Crystal record: Fe3O5 (Amm2)

The starting structure is that of Ti3O5 (Cmcm), with Ti replaced by Fe.

PBE: plane-wave DFT (VASP), gave the structure

Computing times, on virtual CPUs of a shared server
Method | k-points | One run
PBE (VASP) | 9×9×3 | 4.2 min on 16 CPUs
One run is the wall time to compute the 16-atom cell from scratch, at fixed geometry with those k-points, plus any analysis of its bands, orbitals and charges, which differs between methods.

The density of states is a broadened average over interpolated bands, and can be 20% or more from the value at the Fermi level itself. PBE often misses the gap of magnetic compounds like this one. Bulk Fe3O5 was computed with one antiparallel order, which can lower its symmetry. At its relaxed geometry under PBE, the parallel order ends about 160 meV per magnetic atom higher, and no other order was tried. The k-mesh alone can make changes of about 3% in the density of states, so its trend here is hardly resolved.

Orthorhombic, Amm2 (No. 38), with a = 9.816 Å, b = 3.700 Å, c = 9.656 Å
O 2a (0, 0, 0.276), 2b (1/2, 0, 0.763), 4c (0.137, 0, 0.551), 4c (0.368, 0, 0.449), 4c (0.350, 0, 0.176), 4c (0.196, 0, 0.803)
Fe 2b (1/2, 0, 0.315), 2a (0, 0, 0.679), 4c (0.322, 0, 0.639), 4c (0.185, 0, 0.365)

The machine-learned potential MACE-MPA-0 relaxes the crystal into a higher symmetry, or very nearly so.

Method | Formation energy (eV/atom) | Spin moment per atom (μB) | Volume per atom (Å³) | Density of states within 0.4 eV of E_F (states/eV per atom)
PBE | −1.154 | 0.81 | 10.96 | 0.73

It has no band gap in PBE, and the states at the Fermi level are mainly Fe d. In Quantum ESPRESSO, PBE gives a density of states within 0.4 eV of E_F of 0.67 states/eV per atom.